Relaxed structures: HfTaZrN3

The amount of O in HfTaZrN3 was varied, by putting it in place of one N atom (next to 3 Hf and 3 Zr) in cells of 54, 24 and 12 atoms. In each cell the atoms and the lattice relaxed.

O substituting for N (next to 3 Hf and 3 Zr) in HfTaZrN3 (P3m1), 3.7% O, relaxed in PBEsol (VASP):
{"group": "R3m", "cell": {"a": 9.487, "c": 23.227}, "sites": [["Hf", "9b", 0.1037, 0.5519, 0.7254], ["Hf", "9b", 0.1105, 0.5553, 0.0564], ["Hf", "9b", 0.1111, 0.5555, 0.3902], ["N", "3a", 0, 0, 0.3355], ["N", "3a", 0, 0, 0.6693], ["N", "9b", 0.1105, 0.2211, 0.8858], ["N", "9b", 0.1107, 0.2214, 0.5508], ["N", "9b", 0.1109, 0.2217, 0.2185], ["N", "9b", 0.2207, 0.1103, 0.1116], ["N", "9b", 0.2215, 0.1108, 0.4465], ["N", "9b", 0.222, 0.111, 0.7792], ["N", "18c", 0, 0.3314, 0.0023], ["O", "3a", 0, 0, 0.0033], ["Ta", "3a", 0, 0, 0.1662], ["Ta", "3a", 0, 0, 0.4995], ["Ta", "3a", 0, 0, 0.8336], ["Ta", "18c", 0.0032, 0.3337, 0.8332], ["Zr", "9b", 0.2186, 0.4372, 0.6081], ["Zr", "9b", 0.2221, 0.4442, 0.2772], ["Zr", "9b", 0.2222, 0.4443, 0.9433]]}

O substituting for N (next to 3 Hf and 3 Zr) in HfTaZrN3 (P3m1), 8.33% O, relaxed in PBEsol (VASP):
{"group": "P3m1", "cell": {"a": 6.325, "c": 7.751}, "sites": [["Hf", "1c", "2/3", "1/3", 0.1633], ["Hf", "3d", 0.1716, 0.3432, 0.1596], ["N", "1b", "1/3", "2/3", 0.9988], ["N", "1c", "2/3", "1/3", 0.6901], ["N", "3d", 0.0003, 0.5002, 0.3259], ["N", "3d", 0.1649, 0.3298, 0.6746], ["N", "3d", 0.3336, 0.1668, 0.9959], ["O", "1a", 0, 0, 0.3207], ["Ta", "1a", 0, 0, 0.8336], ["Ta", "3d", 0.0122, 0.5061, 0.8336], ["Zr", "1b", "1/3", "2/3", 0.5024], ["Zr", "3d", 0.346, 0.173, 0.5075]]}

O substituting for N (next to 3 Hf and 3 Zr) in HfTaZrN3 (P3m1), 16.7% O, relaxed in PBEsol (VASP):
12
Lattice="3.1561 0 0 -1.578 2.7332 0 0 0 15.5513" pbc="T T T"
Hf 1.578 0.911 1.175
O 0 1.822 2.508
Zr 0 0 3.986
N 1.578 0.911 5.279
Ta 0 1.822 6.487
N 0 0 7.744
Hf 1.578 0.911 9.052
N 0 1.822 10.315
Zr 0 0 11.68
N 1.578 0.911 13.053
Ta 0 1.822 14.272
N 0 0 15.531
